Monoclinic CoInO4 from first principles

This crystal was built from IrInO4 (P21/c) by replacing Ir by Co.

r2SCAN: meta-GGA DFT (our DFT code), gave the structure
PBEsol: plane-wave DFT (our DFT code), relaxed for itself
PBEsol+SOC: plane-wave DFT (VASP), at the r2SCAN geometry

Computing times, on virtual CPUs of a shared AMD EPYC server
Method | k-points | One run
r2SCAN (our DFT code) | 6×7×6 | 3.2 min on 1 CPU
PBEsol (our DFT code) | 6×7×6 | 83 s on 1 CPU
PBEsol+SOC (VASP) | 6×7×6 | not given
rMS-RPBEl (VASP) | 6×7×6 | not given
r2SCAN (our DFT code, second run) | 6×7×6 | 77 s on 1 CPU
HSE06 (our DFT code) | 6×7×6 | 88 s on 8 CPUs
PBEsol+DMFT (w2dynamics) | 8×8×6 | not given
One run is the wall time to compute the 12-atom cell from scratch, at fixed geometry with those k-points, plus any analysis of its bands, orbitals and charges, which differs between methods. DMFT's k-points and times are for primitive cells, which can have fewer atoms, and one run covers its bands and all the iterations of its loop.

r2SCAN often misses the gap of magnetic compounds like this one. The density of states is a broadened average over interpolated bands, and can be 20% or more from the value at the Fermi level itself. Bulk CoInO4 was computed with parallel spins. At its relaxed geometry under PBEsol, the lower of two antiparallel starts ends within 15 meV per magnetic atom, so the true order is left open.

The crystal is monoclinic (P21/c). Its primitive cell in extended XYZ format, in Å:
12
Lattice="5.4337 0 0.012 0 4.6888 0 -1.652 0 4.9824" pbc="T T T"
O 0.284 0.631 1.986
O 3.497 4.058 3.008
O 4.323 2.976 0.517
O -0.542 1.713 4.478
O 0.973 3.303 3.384
O 2.809 1.386 1.611
O 1.983 0.959 4.102
O 1.799 3.73 0.893
In 0 0 0
In -0.826 2.344 2.491
Co 1.891 0 2.497
Co 2.717 2.344 0.006

Formation energy (eV/atom): r2SCAN gives −1.117, PBEsol gives −1.002
Spin moment per atom (μB): r2SCAN gives 0.33, PBEsol gives 0.33, PBEsol+SOC gives 0.33
Volume per atom (Å³): r2SCAN gives 10.59, PBEsol gives 10.46
Bulk modulus (GPa): PBEsol gives 126
Density of states within 0.4 eV of E_F (states/eV per atom): r2SCAN gives 0.34, PBEsol gives 0.51, PBEsol+SOC gives 0.52

It has no band gap in r2SCAN, and the states at the Fermi level are mainly O p and Co d. The machine-learned potential SevenNet-l3i5 disagrees on the volume per atom, giving 11.54 Å³. Dynamical mean-field theory (PBEsol+DMFT in w2dynamics; U = 8.1 eV and J = 0.88 eV on Co d; a static U of 8 eV on O p) describes the paramagnet at 600 K. Such results depend on U and J, and some true Mott insulators stay metals. The paramagnet is a bad metal, in which d electrons of Co scatter too strongly to form quasiparticles, so it has no mass enhancement. It has unscreened d moments of up to 1.8 μB.

At 0 K, r2SCAN finds no imaginary vibration at the zone centre.